Relaxed structures: BiSe

In BiSe, every Bi atom was replaced by Sc or As. Each began in the structure of BiSe, and the atoms and the lattice relaxed within its symmetry.

AsSe (P-3m1), relaxed in PBE+D3(BJ) (GPAW):
{"group": "P-3m1", "cell": {"a": 3.78, "c": 21.29}, "sites": [["As", "2c", 0, 0, 0.1294], ["As", "2d", "1/3", "2/3", 0.2917], ["As", "2d", "1/3", "2/3", 0.5309], ["Se", "2c", 0, 0, 0.3608], ["Se", "2d", "1/3", "2/3", 0.0611], ["Se", "2d", "1/3", "2/3", 0.789]]}
